Relaxed structures: Ni3C

Biaxial strain was applied to Ni3C in the (10-10) plane. Positive strain is tensile. The atoms and the rest of the lattice relaxed, so that the only stress is the imposed one.

Ni3C (R-3c), relaxed in rev-vdW-DF2 (VASP):
{"group": "R-3c", "cell": {"a": 4.573, "c": 12.887}, "sites": [["C", "6b", 0, 0, 0], ["Ni", "18e", 0, 0.3262, 0.25]]}

Ni3C (R-3c), relaxed in SG4 (VASP):
{"group": "R-3c", "cell": {"a": 4.532, "c": 12.815}, "sites": [["C", "6b", 0, 0, 0], ["Ni", "18e", 0, 0.3268, 0.25]]}

Ni3C (R-3c), relaxed in LDA (SIESTA):
{"group": "R-3c", "cell": {"a": 4.497, "c": 12.701}, "sites": [["C", "6b", 0, 0, 0], ["Ni", "18e", 0, 0.3242, 0.75]]}

Ni3C (R-3c), -1% biaxial strain in the (10-10) plane, relaxed in r2SCAN (our DFT code):
{"group": "C2/c", "cell": {"a": 7.981, "b": 4.505, "c": 5.01, "beta": 122.36}, "sites": [["C", "4d", 0.25, 0.25, 0.5], ["Ni", "4e", 0, 0.0761, 0.25], ["Ni", "8f", 0.1629, 0.4125, 0.7478]]}

Ni3C (R-3c), -1% biaxial strain in the (10-10) plane, relaxed in PBEsol (our DFT code):
{"group": "C2/c", "cell": {"a": 7.945, "b": 4.485, "c": 4.997, "beta": 122.29}, "sites": [["C", "4d", 0.25, 0.25, 0.5], ["Ni", "4e", 0, 0.0758, 0.25], ["Ni", "8f", 0.1628, 0.4121, 0.748]]}

Ni3C (R-3c), -1% biaxial strain in the (10-10) plane, relaxed in SG4 (VASP):
{"group": "C2/c", "cell": {"a": 7.948, "b": 4.487, "c": 5.001, "beta": 122.27}, "sites": [["C", "4d", 0.25, 0.25, 0.5], ["Ni", "4e", 0, 0.0757, 0.25], ["Ni", "8f", 0.1627, 0.412, 0.748]]}

Ni3C (R-3c), -1% biaxial strain in the (10-10) plane, relaxed in HSEsol (our DFT code):
{"group": "C2/c", "cell": {"a": 7.919, "b": 4.468, "c": 4.936, "beta": 122.7}, "sites": [["C", "4d", 0.25, 0.25, 0.5], ["Ni", "4e", 0, 0.0768, 0.25], ["Ni", "8f", 0.1634, 0.4133, 0.7473]]}

Ni3C (R-3c), +1% biaxial strain in the (10-10) plane, relaxed in r2SCAN (our DFT code):
{"group": "C2/c", "cell": {"a": 7.791, "b": 4.596, "c": 5.027, "beta": 120.81}, "sites": [["C", "4d", 0.25, 0.25, 0.5], ["Ni", "4e", 0, 0.0787, 0.25], ["Ni", "8f", 0.1646, 0.4148, 0.7523]]}

Ni3C (R-3c), +1% biaxial strain in the (10-10) plane, relaxed in PBEsol (our DFT code):
{"group": "C2/c", "cell": {"a": 7.757, "b": 4.575, "c": 5.015, "beta": 120.74}, "sites": [["C", "4d", 0.25, 0.25, 0.5], ["Ni", "4e", 0, 0.078, 0.25], ["Ni", "8f", 0.1642, 0.4148, 0.7521]]}

Ni3C (R-3c), +1% biaxial strain in the (10-10) plane, relaxed in SG4 (VASP):
{"group": "C2/c", "cell": {"a": 7.762, "b": 4.578, "c": 5.02, "beta": 120.74}, "sites": [["C", "4d", 0.25, 0.25, 0.5], ["Ni", "4e", 0, 0.0779, 0.25], ["Ni", "8f", 0.1642, 0.4147, 0.752]]}

Ni3C (R-3c), +1% biaxial strain in the (10-10) plane, relaxed in HSEsol (our DFT code):
{"group": "C2/c", "cell": {"a": 7.725, "b": 4.558, "c": 4.943, "beta": 120.98}, "sites": [["C", "4d", 0.25, 0.25, 0.5], ["Ni", "4e", 0, 0.0803, 0.25], ["Ni", "8f", 0.1653, 0.4152, 0.7528]]}

Ni3C (R-3c), +2% biaxial strain in the (10-10) plane, relaxed in r2SCAN (our DFT code):
{"group": "C2/c", "cell": {"a": 7.709, "b": 4.642, "c": 5.037, "beta": 120.07}, "sites": [["C", "4d", 0.25, 0.25, 0.5], ["Ni", "4e", 0, 0.08, 0.25], ["Ni", "8f", 0.1655, 0.4159, 0.7546]]}

Ni3C (R-3c), +2% biaxial strain in the (10-10) plane, relaxed in PBEsol (our DFT code):
{"group": "C2/c", "cell": {"a": 7.675, "b": 4.621, "c": 5.026, "beta": 120.0}, "sites": [["C", "4d", 0.25, 0.25, 0.5], ["Ni", "4e", 0, 0.0791, 0.25], ["Ni", "8f", 0.1651, 0.4161, 0.7541]]}

Ni3C (R-3c), +2% biaxial strain in the (10-10) plane, relaxed in rev-vdW-DF2 (VASP):
{"group": "C2/c", "cell": {"a": 7.746, "b": 4.664, "c": 5.062, "beta": 120.06}, "sites": [["C", "4d", 0.25, 0.25, 0.5], ["Ni", "4e", 0, 0.0786, 0.25], ["Ni", "8f", 0.1649, 0.4157, 0.7544]]}

Ni3C (R-3c), +2% biaxial strain in the (10-10) plane, relaxed in SG4 (VASP):
{"group": "C2/c", "cell": {"a": 7.682, "b": 4.623, "c": 5.031, "beta": 120.01}, "sites": [["C", "4d", 0.25, 0.25, 0.5], ["Ni", "4e", 0, 0.079, 0.25], ["Ni", "8f", 0.165, 0.4161, 0.754]]}

Ni3C (R-3c), +2% biaxial strain in the (10-10) plane, relaxed in HSEsol (our DFT code):
{"group": "C2/c", "cell": {"a": 7.642, "b": 4.603, "c": 4.949, "beta": 120.15}, "sites": [["C", "4d", 0.25, 0.25, 0.5], ["Ni", "4e", 0, 0.0822, 0.25], ["Ni", "8f", 0.1664, 0.4161, 0.7556]]}

Ni3C (R-3c), +2% biaxial strain in the (10-10) plane, relaxed in HSE06 (our DFT code):
{"group": "C2/c", "cell": {"a": 7.722, "b": 4.65, "c": 4.998, "beta": 120.17}, "sites": [["C", "4d", 0.25, 0.25, 0.5], ["Ni", "4e", 0, 0.0845, 0.25], ["Ni", "8f", 0.1674, 0.417, 0.7556]]}

Ni3C (R-3c), +2% biaxial strain in the (10-10) plane, relaxed in LDA (SIESTA):
{"group": "C2/c", "cell": {"a": 7.613, "b": 4.587, "c": 4.986, "beta": 120.0}, "sites": [["C", "4d", 0.25, 0.25, 0.5], ["Ni", "4e", 0, 0.0762, 0.25], ["Ni", "8f", 0.1638, 0.4149, 0.7543]]}

Ni3C (R-3c), +2% biaxial strain in the (10-10) plane, other dimensions held, relaxed in r2SCAN (our DFT code):
{"group": "C2/c", "cell": {"a": 7.882, "b": 4.642, "c": 5.09, "beta": 121.07}, "sites": [["C", "4d", 0.25, 0.25, 0.5], ["Ni", "4e", 0, 0.0818, 0.25], ["Ni", "8f", 0.1663, 0.4166, 0.7516]]}

Ni3C (R-3c), +2% biaxial strain in the (10-10) plane, other dimensions held, relaxed in PBEsol (our DFT code):
{"group": "C2/c", "cell": {"a": 7.847, "b": 4.621, "c": 5.078, "beta": 121.0}, "sites": [["C", "4d", 0.25, 0.25, 0.5], ["Ni", "4e", 0, 0.081, 0.25], ["Ni", "8f", 0.1659, 0.4165, 0.7514]]}

Ni3C (R-3c), +2% biaxial strain in the (10-10) plane, other dimensions held, relaxed in SG4 (VASP):
{"group": "C2/c", "cell": {"a": 7.851, "b": 4.623, "c": 5.082, "beta": 120.99}, "sites": [["C", "4d", 0.25, 0.25, 0.5], ["Ni", "4e", 0, 0.0808, 0.25], ["Ni", "8f", 0.1658, 0.4165, 0.7514]]}

Ni3C (R-3c), +2% biaxial strain in the (10-10) plane, other dimensions held, relaxed in HSEsol (our DFT code):
{"group": "C2/c", "cell": {"a": 7.817, "b": 4.603, "c": 5.011, "beta": 121.33}, "sites": [["C", "4d", 0.25, 0.25, 0.5], ["Ni", "4e", 0, 0.0835, 0.25], ["Ni", "8f", 0.167, 0.4173, 0.7517]]}
